Relaxed structures: In3GaP4

In In3GaP4, every In atom was replaced by B or Al. Each began in the structure of In3GaP4, and the atoms and the lattice relaxed within its symmetry.

GaB3P4 (P-43m), relaxed in PBE (VASP):
{"group": "P-43m", "cell": {"a": 4.798}, "sites": [["B", "3d", 0, 0, 0.5], ["Ga", "1b", 0.5, 0.5, 0.5], ["P", "4e", 0.2319, 0.2319, 0.7681]]}
